Monoclinic BaOBr from first principles

BaOBr was derived from CaOBr (C2/m) by replacing Ca by Ba.

Method
HSE06+D3: hybrid DFT (VASP), gave the structure
r2SCAN+D3(BJ): meta-GGA DFT (our DFT code), relaxed for itself
mBEEF: meta-GGA DFT (VASP), at the HSE06+D3 geometry

Computing times, on virtual CPUs of a shared AMD EPYC server
Method | k-points | One run
HSE06+D3 (VASP) | 4×4×2 | not given
r2SCAN+D3(BJ) (our DFT code) | 8×8×3 | 55 s on 1 CPU
mBEEF (VASP) | 8×8×3 | not given
rSCAN (GPAW) | 8×8×3 | not given
ωB97X (VASP) | 4×4×2 | not given
HSE06+BSE (VASP) | 8×8×3 | not given
One run is the wall time to compute the 6-atom cell from scratch, at fixed geometry with those k-points, plus any analysis of its bands, orbitals and charges, which differs between methods. Semilocal runs correct the energies, forces and stresses of HSE06+D3 (VASP) for a coarse k-mesh, and a single run's time leaves them out. The time of a method with +BSE in its name includes its semilocal bands and screening, but not the run whose gap it borrows.

The cell's proportions changed by 52% as it relaxed. The formation energy's elemental references include the Br2 molecule. HSE06+D3 (VASP): In tests on layered crystals, this functional mostly had a layer's own lattice within 1%, but put the layers 2 to 3% too far apart. mBEEF is a meta-GGA that was fitted to molecules, solids and adsorption together. mBEEF typically makes a semiconductor's gap 0.5 eV too narrow. The HSE06+D3 k-mesh is coarse, which can put its gap about 0.05 eV off.

Structure
data_BaOBr
_symmetry_space_group_name_H-M 'C2/m'
_symmetry_Int_Tables_number 12
_cell_length_a 6.998
_cell_length_b 5.751
_cell_length_c 7.861
_cell_angle_alpha 90
_cell_angle_beta 93.78
_cell_angle_gamma 90
loop_
_atom_site_label
_atom_site_fract_x
_atom_site_fract_y
_atom_site_fract_z
O1 0 0.3705 0
Ba1 0.7883 0 0.1955
Br1 0.2319 0 0.3585

Ba has 3 Br at 3.18 to 3.28 and 2 O at 2.56 Å.

Properties
Band gap (eV): HSE06+D3 gives 4.35, r2SCAN+D3(BJ) gives 3.02, mBEEF gives 3.35
Formation energy (eV/atom): r2SCAN+D3(BJ) gives −2.362
Volume per atom (Å³): HSE06+D3 gives 26.31, r2SCAN+D3(BJ) gives 25.69
Highest TO phonon at Γ (cm⁻¹): HSE06+D3 gives 879, r2SCAN+D3(BJ) gives 812

In HSE06+D3 the gap is indirect; the valence edge is mainly O p. ωB97X typically makes a semiconductor's gap 4.2 eV too wide. The hybrid ωB97X in the program VASP disagrees on the band gap, giving 9.33 eV. LDA in the program VASP has no result, as it relaxes the crystal to another structure. Local-orbital LDA in the program SIESTA has no result, as it relaxes the crystal to another structure. Excitons were added by the Bethe-Salpeter equation (HSE06+BSE, in VASP), on r2SCAN bands moved rigidly to the gap of HSE06+D3. In tests, such excitons' binding energies lay 10 to 90% above those of published calculations. The ions are held still. In a polar crystal their screening weakens the real binding, at times severalfold if it is well under 1 eV. In HSE06+BSE, the lowest direct exciton's binding energy is 2.35 eV. The binding energy counts from the smallest direct gap, and that exciton is dark or weak.

Stability
At 0 K, HSE06+D3 finds no imaginary vibration at the zone centre.